RhCo3Ag3Pt (P-4m2)

RhCo3Ag3Pt was derived from IrCo3Ag3Cu (P-4m2; itself made from PtNi3 by substitution) by replacing Ir by Rh, then replacing Cu by Pt.

Method
The geometry is from PBEsol (VASP, 500 eV cutoff) under symmetry constraints. Values from the machine-learned potential MACE-MPA-0 and r2SCAN (VASP) follow a separate relaxation.

Computing times, on virtual CPUs of a shared Intel Xeon server
Method | k-points | One run
PBEsol (VASP) | 10×10×5 | not given
r2SCAN (VASP) | 10×10×5 | not given
MACE-MPA-0 | n/a | under 1 s on 1 CPU
PBEsol+DMFT (w2dynamics) | 12×12×6 | 12 min on 16 CPUs
One run is the wall time to compute the 8-atom cell from scratch, at fixed geometry with those k-points, plus any analysis of its bands, orbitals and charges, which differs between methods. DMFT's k-points and times are for primitive cells, which can have fewer atoms, and one run covers its bands and all the iterations of its loop.

Optical values are for the mean permittivity over polarisations, from direct transitions, broadened by 0.1 eV or more, and lack excitons, local fields and phonons. They have a k-mesh of their own (14×14×8), which can leave them a few per cent off. Free electrons have Gaussian fillings of 0.2 eV here, and an assumed damping of 0.1 eV. In tests on known metals, the reflectance of orange or red light was typically 5 points off, but up to 30 in coloured ones such as copper and gold. In tests on known crystals, the index and extinction at 193 nm were typically 0.1 off, and at times 0.6. The density of states is a broadened average over interpolated bands, and can be 20% or more from the value at the Fermi level itself. The spins were started parallel, and another order may lie lower.

Structure
The crystal is tetragonal (P-4m2). Its primitive cell in extended XYZ format, in Å:
8
Lattice="0 -2.6976 2.6976 0 2.6976 2.6976 -7.6047 0 0" pbc="T T T"
Co -1.782 -1.349 1.349
Co 0 0 2.698
Co -5.822 1.349 1.349
Pt 0 0 0
Ag -1.87 1.349 1.349
Ag -5.735 -1.349 1.349
Ag -3.802 0 2.698
Rh -3.802 0 0

Properties
Property | PBEsol | MACE-MPA-0 | r2SCAN
Formation energy (eV/atom) | 0.290 | 0.278 | 0.235
Spin moment per atom (μB) | 0.84 | n/a | 0.93
Volume per atom (Å³) | 13.83 | 14.68 | 14.50
Reflectance at 589 nm (%) | 69.9 | n/a | 66.8
Refractive index at 589 nm | 2.10 | n/a | 2.22
Extinction coefficient at 193 nm | 1.52 | n/a | 1.55
Bulk modulus (GPa) | n/a | 145 | n/a
Density of states at E_F (states/eV per atom) | 1.16 | n/a | 1.00

It has no band gap in PBEsol, and the states at the Fermi level are mainly Co d. Dynamical mean-field theory (PBEsol+DMFT in w2dynamics; U = 7.3 eV and J = 0.88 eV on Co d; U = 4.5 eV and J = 0.67 eV on Rh d) describes the paramagnet at 600 K. Such results depend on U and J. The paramagnet is a bad metal, in which d electrons of Co scatter too strongly to form quasiparticles, so it has no mass enhancement. It has unscreened d moments of up to 1.8 μB.

Stability
At 0 K, MACE-MPA-0 finds no imaginary vibration in a supercell of 32 atoms. In PBEsol it is unstable against its elements.